Relaxed structures: RuCuO4

In RuCuO4, one Ru atom in 4 was replaced by Ti, Fe or Sn. All runs used one cell of 24 atoms, in which the atoms and the lattice relaxed.

RuCuO4 (Pnc2), relaxed in r2SCAN:
{"group": "Pnc2", "cell": {"a": 4.868, "b": 4.396, "c": 5.641}, "sites": [["Cu", "2a", 0, 0, 0.0014], ["O", "4c", 0.1916, 0.2268, 0.2799], ["O", "4c", 0.3353, 0.7465, 0.5559], ["Ru", "2b", 0.5, 0, 0.3312]]}

RuCuO4 (Pnc2), relaxed in PBEsol:
{"group": "Pnc2", "cell": {"a": 4.886, "b": 4.371, "c": 5.604}, "sites": [["Cu", "2a", 0, 0, 0.5023], ["O", "4c", 0.1904, 0.7276, 0.2799], ["O", "4c", 0.3371, 0.2459, 0.5565], ["Ru", "2b", 0.5, 0, 0.8291]]}

Ti substituting for Ru in RuCuO4 (Pnc2), 1 in 4, spin-polarized, relaxed in r2SCAN:
24
Lattice="-4.8676 4.3852 0 4.9064 4.4285 0 -0.0194 -4.4068 -5.5573" pbc="T T T"
Cu -0.037 -0.011 -5.474
Cu 0.056 4.418 -5.474
O -3.213 -1.069 -5.271
O 1.657 -1.063 -5.269
O -1.674 1.048 -5.271
O 3.23 1.085 -5.269
O -0.859 -1.022 -4.014
O -4.028 1 -4.014
O 0.866 1.012 -4.021
O -0.847 3.395 -4.021
Ru 2.443 0.011 -3.789
Ti -2.443 -0.011 -3.631
Cu 0.029 6.61 -2.757
Cu 0.01 2.203 -2.713
O 3.249 1.132 -2.478
O -1.597 1.17 -2.457
O 1.616 3.236 -2.457
O -3.23 3.275 -2.478
O 0.905 1.173 -1.207
O -0.886 3.233 -1.207
O 4.026 3.22 -1.24
O 0.9 5.616 -1.24
Ru -2.447 2.224 -0.979
Ru 2.467 2.183 -0.979

Ti substituting for Ru in RuCuO4 (Pnc2), 1 in 4, spin-polarized, relaxed in PBEsol (doubtful):
24
Lattice="-4.8809 4.3738 0 4.8868 4.3803 0 -0.0029 -4.3771 -5.5775" pbc="T T T"
Cu -0.055 0.018 -5.512
Cu 0.058 4.359 -5.512
O -3.193 -1.096 -5.265
O 1.669 -1.063 -5.299
O -1.691 1.093 -5.265
O 3.215 1.067 -5.299
O -0.837 -0.979 -4.041
O -4.047 0.976 -4.041
O 0.938 1.012 -4.027
O -0.936 3.365 -4.027
Ru 2.442 0.002 -3.776
Ti -2.442 -0.002 -3.67
Cu -0.001 -2.189 -2.792
Cu 0.001 2.189 -2.736
O 3.228 1.111 -2.486
O -1.591 1.15 -2.453
O 1.594 3.227 -2.453
O -3.225 3.266 -2.486
O 0.947 1.15 -1.21
O -0.944 3.227 -1.21
O 3.986 3.182 -1.245
O 0.904 5.575 -1.245
Ru -2.441 2.201 -0.973
Ru 2.444 2.176 -0.973

Fe substituting for Ru in RuCuO4 (Pnc2), 1 in 4, spin-polarized, relaxed in r2SCAN:
24
Lattice="-4.8705 4.3475 0 4.8862 4.365 0 -0.0078 -4.3563 -5.5132" pbc="T T T"
Cu -0.054 -0.003 -5.44
Cu 0.062 4.36 -5.44
O -3.199 -1.06 -5.189
O 1.617 -1.054 -5.207
O -1.679 1.051 -5.189
O 3.262 1.062 -5.207
O -0.922 -0.972 -3.951
O -3.956 0.963 -3.951
O 0.876 1.014 -3.986
O -0.869 3.343 -3.986
Fe -2.439 -0.004 -3.702
Ru 2.439 0.004 -3.749
Cu 0.004 2.178 -2.719
Cu 0.012 6.534 -2.714
O -1.651 1.087 -2.474
O 1.659 3.269 -2.474
O 3.254 1.113 -2.444
O -3.246 3.243 -2.444
O 0.884 1.188 -1.227
O -0.876 3.168 -1.227
O 4.034 3.191 -1.205
O 0.86 5.53 -1.205
Ru -2.442 2.169 -0.98
Ru 2.45 2.187 -0.98

Fe substituting for Ru in RuCuO4 (Pnc2), 1 in 4, spin-polarized, relaxed in PBEsol (doubtful):
24
Lattice="-4.8709 4.3146 0 4.8773 4.3216 0 -0.0032 -4.3181 -5.5309" pbc="T T T"
Cu -4.81 -0.006 -5.471
Cu -0.065 0.002 -5.471
O -3.176 -1.063 -5.205
O 1.625 -1.048 -5.229
O -1.698 1.059 -5.205
O 3.249 1.051 -5.229
O -0.935 -0.941 -3.969
O -3.939 0.937 -3.969
O 0.937 1.021 -3.991
O -0.934 3.297 -3.991
Fe -2.437 -0.002 -3.707
Ru 2.437 0.002 -3.735
Cu -0.002 -2.159 -2.769
Cu 0.002 2.159 -2.736
O -1.66 1.058 -2.472
O 3.248 1.101 -2.455
O -3.244 3.217 -2.455
O 1.663 3.26 -2.472
O 0.923 1.182 -1.238
O -0.92 3.136 -1.238
O 3.985 3.167 -1.199
O 0.895 5.472 -1.199
Ru -2.442 2.135 -0.97
Ru 2.445 2.183 -0.97

Sn substituting for Ru in RuCuO4 (Pnc2), 1 in 4, relaxed in r2SCAN:
24
Lattice="-4.8776 4.3746 0 4.9892 4.4993 0 -0.0558 -4.437 -5.6147" pbc="T T T"
Cu -0.006 -0.003 -5.581
Cu 0.062 4.44 -5.581
O -3.321 -1.147 -5.319
O 1.701 -1.044 -5.342
O -1.613 1.085 -5.319
O 3.233 1.107 -5.342
O -0.747 -1.054 -4.079
O -4.187 0.991 -4.079
O 0.971 1.026 -4.046
O -0.915 3.411 -4.046
Ru 2.467 0.031 -3.76
Sn -2.467 -0.031 -3.727
Cu 0.028 2.218 -2.753
Cu 0.084 6.655 -2.773
O 3.235 1.15 -2.496
O -3.179 3.287 -2.496
O -1.506 1.169 -2.417
O 1.562 3.268 -2.417
O 4.03 3.24 -1.311
O 1.015 5.696 -1.311
O 0.991 1.195 -1.183
O -0.936 3.242 -1.183
Ru -2.419 2.202 -0.977
Ru 2.475 2.234 -0.977

Sn substituting for Ru in RuCuO4 (Pnc2), 1 in 4, relaxed in PBEsol:
24
Lattice="-4.8995 4.3609 0 4.9904 4.4616 0 -0.0454 -4.4112 -5.6011" pbc="T T T"
Cu -0.001 0 -5.571
Cu 0.046 4.411 -5.571
O -3.332 -1.144 -5.316
O 1.713 -1.046 -5.316
O -1.613 1.094 -5.316
O 3.232 1.096 -5.316
O -0.747 -1.041 -4.078
O -4.198 0.991 -4.078
O 0.963 1.014 -4.033
O -0.918 3.397 -4.033
Ru 2.472 0.025 -3.765
Sn -2.472 -0.025 -3.724
Cu 0.068 6.617 -2.766
Cu 0.023 2.206 -2.747
O 3.237 1.151 -2.493
O -3.192 3.261 -2.493
O -1.512 1.162 -2.393
O 1.557 3.249 -2.393
O 4.034 3.231 -1.3
O 1.002 5.641 -1.3
O 0.988 1.181 -1.18
O -0.943 3.23 -1.18
Ru -2.437 2.191 -0.981
Ru 2.482 2.22 -0.981
